In4GaP4Bi (R3m)

This crystal was derived from In4GaP4Sb (R3m; itself made from InP by substitution) by replacing Sb by Bi.

Method
VASP relaxed the cell in r2SCAN, with PBE PAW potentials (P, Ga_d, In_d, Bi_d), a 450 eV cutoff, Gaussian smearing of 0.1 eV. A copy was also relaxed with PBEsol (VASP), the machine-learned potential PET-MAD-S 1.6 and SOGGA11 (VASP).

Computing times, on virtual CPUs of a shared Intel Xeon server
Method | k-points | One run
r2SCAN (VASP) | 8×8×8 | 3.4 min on 6 CPUs
PBEsol (VASP) | 8×8×8 | 4.3 min on 2 CPUs
SOGGA11 (VASP) | 8×8×8 | 3.3 min on 4 CPUs
HSE06 (VASP) | 4×4×4 | 27 min on 16 CPUs
PET-MAD-S 1.6 | n/a | under 1 s on 1 CPU
One run is the wall time to compute the 10-atom cell from scratch, at fixed geometry with those k-points, plus any analysis of its bands, orbitals and charges, which differs between methods.

The formation energy's elemental references include orthorhombic P. SOGGA11 is a GGA of the Minnesota family, which keeps the gradient expansion to second order and was otherwise fitted to molecules. The density of states is a broadened average over interpolated bands, and can be 20% or more from the value at the Fermi level itself.

Properties
Property | r2SCAN | PBEsol | PET-MAD-S 1.6 | SOGGA11
Formation energy (eV/atom) | −0.242 | −0.105 | −0.261 | −0.092
Volume per atom (Å³) | 26.84 | 26.49 | 26.69 | 27.10
Bulk modulus (GPa) | n/a | n/a | 59 | n/a
Density of states at E_F (states/eV per atom) | 0.10 | 0.15 | n/a | 0.18

It has no band gap in r2SCAN.

Stability
At 0 K, PET-MAD-S 1.6 finds no imaginary vibration in a supercell of 40 atoms.

Structure
The crystal is trigonal (R3m). Its primitive cell in extended XYZ format, in Å:
10
Lattice="-4.2116 0 0 2.1058 -3.6474 0 2.1058 1.2158 17.4701" pbc="T T T"
P 0 0 2.859
P -2.106 -1.216 5.886
P 0 -2.432 9.281
P 2.106 -1.216 16.921
Ga -2.106 -1.216 3.515
In 0 0 0.298
In 0 -2.432 6.708
In 0 0 10.107
In 2.106 -1.216 14.393
Bi 0 0 13.015